Crystal record: CsMnF5 (Pmc21)

The starting structure is that of RbCrF5 (Pmc21), with Cr replaced by Mn, and Rb replaced by Cs.

VASP relaxed the atoms and the lattice in PBE+U, with PBE PAW potentials (F, Mn_pv, Cs_sv), a 520 eV cutoff, Gaussian smearing of 0.05 eV, U = 3.9 eV on Mn d and 4×3×2 k-points along the computed cell's own vectors. r2SCAN was run once at that geometry, with no U, from the same starting spins. The spins are collinear and spin–orbit coupling is left out, so no moment has an orbital part. An atom's moment is the part within a sphere round it, so the atoms' moments needn't add up to the cell's. In a test, such moments on V to Ni lay typically 0.2 to 0.4 μB from measured ordered moments. In a test, a search of spin orders like the one below ended with antiparallel spins for three in four known antiferromagnets, and with parallel ones for seven in eight ferromagnets.

Computing times, on virtual CPUs of a shared Intel Xeon server
Method | k-points | Work | Runs | Total CPU time
PBE+U (VASP) | 4×3×2 | 1 cell of 28 atoms, relaxed | 5 | 4.9 h
r2SCAN (VASP) | 4×3×2 | 1 cell of 28 atoms, fixed geometry | 1 | 2.9 h
A total includes any relaxation, mostly from another method's geometry, and further runs for band edges, spin states, other properties or references, whose cells and meshes can differ.

The PBE+U formation energy is against the pure elements, each relaxed by the same method but with no U on Mn. It includes the fitted corrections of Wang et al. (2021) that the Materials Project uses: −0.462 eV for each F and −1.668 eV for each Mn. In a test on known compounds, such values lay typically 0.05 eV per atom from measured enthalpies, and over 0.18 in one case of ten. It doesn't show whether the crystal is stable against other compounds.

The crystal is orthorhombic, Pmc21 (No. 26), with a = 5.499 Å, b = 8.140 Å, c = 11.533 Å. These and the sites are of the conventional cell, and the computed one has 28 atoms.

Element | Site | Position | Spin moment in PBE+U (μB) | Spin moment in r2SCAN (μB)
F | 4c | 0.2663, 0.4639, 0.4143 | −0.01 | 0.02
F | 4c | 0.2499, 0.6924, 0.2519 | −0.01 | 0.01
F | 4c | 0.2335, 0.0155, 0.2266 | −0.01 | 0.02
F | 2b | 1/2, 0.7359, 0.4504 | 0.02 | 0.05
F | 2b | 1/2, 0.4262, 0.2232 | 0.00 | 0.03
F | 2a | 0, 0.1774, 0.5876 | 0.01 | 0.04
F | 2a | 0, 0.1148, 0.8993 | 0.02 | 0.05
Mn | 2a | 0, 0.1372, 0.7429 | 2.96 | 2.80
Mn | 2b | 1/2, 0.5764, 0.3406 | 2.96 | 2.80
Cs | 2b | 1/2, 0.1104, 0.4678 | 0.00 | 0.00
Cs | 2a | 0, 0.3489, 0.1141 | 0.00 | 0.00

Net spin moment of the 28-atom cell: PBE+U gives 12.00 μB, r2SCAN gives 12.00 μB
Formation energy: PBE+U gives −2.795 eV/atom
Volume: PBE+U gives 18.44 Å³ per atom

In PBE+U the state given has parallel spins, and a gap at the computed k-points. Its spins started with sizes of 5 μB on Mn. The crystal was first relaxed from a start with parallel spins, and two other patterns of signs were then tried at that geometry. The first state is the one given. The nearest other had antiparallel spins that cancel, and lay within 1 meV per atom of Mn of it, above or below. So small a difference leaves the true order open. The relaxation kept the symmetry of the atoms and their starting spins. Any distortions of under 0.02 Å were then averaged out.